Relaxed structures: CsVBr3

Superlattices of CsVBr3 and CsVI3 were built with (0001) interfaces. Each has n planes of Br and then n of I, and n was varied. Each stands free: its atoms and lattice relaxed, so the two kinds of layer share one in-plane lattice. The two pure crystals are given unstrained, in the same structure.

Cs2V2I3Br3 (P-6m2), 1 + 1 superlattice, spin-polarized, relaxed in PBEsol (GPAW):
{"group": "P-6m2", "cell": {"a": 7.816, "c": 6.61}, "sites": [["Br", "3j", 0.3045, 0.1522, 0], ["Cs", "1c", "1/3", "2/3", 0], ["Cs", "1f", "2/3", "1/3", 0.5], ["I", "3k", 0.1641, 0.3281, 0.5], ["V", "2g", 0, 0, 0.2429]]}

Cs2V2I3Br3 (P-3m1), 2 + 2 superlattice, spin-polarized, not the ground state, relaxed in PBEsol (GPAW):
{"group": "P-3m1", "cell": {"a": 7.8, "c": 13.181}, "sites": [["Br", "6i", 0.1533, 0.3066, 0.8796], ["Cs", "2d", "1/3", "2/3", 0.1105], ["Cs", "2d", "1/3", "2/3", 0.6427], ["I", "6i", 0.1643, 0.3285, 0.3705], ["V", "1a", 0, 0, 0], ["V", "1b", 0, 0, 0.5], ["V", "2c", 0, 0, 0.2427]]}

CsVI3 (P63/mmc), spin-polarized, relaxed in r2SCAN (our DFT code):
{"group": "P6_3/mmc", "cell": {"a": 8.216, "c": 6.943}, "sites": [["Cs", "2c", "1/3", "2/3", 0.25], ["I", "6h", 0.1604, 0.3208, 0.75], ["V", "2a", 0, 0, 0]]}

CsVI3 (P63/mmc), spin-polarized, relaxed in PBEsol (GPAW):
{"group": "P6_3/mmc", "cell": {"a": 7.998, "c": 6.796}, "sites": [["Cs", "2c", "1/3", "2/3", 0.25], ["I", "6h", 0.1614, 0.3228, 0.75], ["V", "2a", 0, 0, 0]]}
